Relaxed structures: UAsSe

In UAsSe, every Se atom was replaced by S or Te. Each began in the structure of UAsSe, and the atoms and the lattice relaxed within its symmetry.

UAsSe (P4/nmm), spin-polarized, relaxed in N12 (VASP):
{"group": "P4/nmm", "origin": 2, "cell": {"a": 3.913, "c": 8.277}, "sites": [["As", "2a", 0.25, 0.75, 0], ["Se", "2c", 0.25, 0.25, 0.3632], ["U", "2c", 0.25, 0.25, 0.7272]]}

UAsSe (P4/nmm), spin-polarized, relaxed in r2SCAN (our DFT code):
{"group": "P4/nmm", "origin": 2, "cell": {"a": 4.004, "c": 8.68}, "sites": [["As", "2a", 0.25, 0.75, 0], ["Se", "2c", 0.25, 0.25, 0.3711], ["U", "2c", 0.25, 0.25, 0.7306]]}

UAsS (P4/nmm), spin-polarized, relaxed in r2SCAN (our DFT code):
{"group": "P4/nmm", "origin": 2, "cell": {"a": 3.909, "c": 8.428}, "sites": [["As", "2a", 0.25, 0.75, 0], ["S", "2c", 0.25, 0.25, 0.3708], ["U", "2c", 0.25, 0.25, 0.7169]]}

UAsTe (P4/nmm), spin-polarized, relaxed in N12 (VASP):
{"group": "P4/nmm", "origin": 2, "cell": {"a": 4.048, "c": 8.791}, "sites": [["As", "2a", 0.25, 0.75, 0], ["Te", "2c", 0.25, 0.25, 0.3715], ["U", "2c", 0.25, 0.25, 0.7533]]}
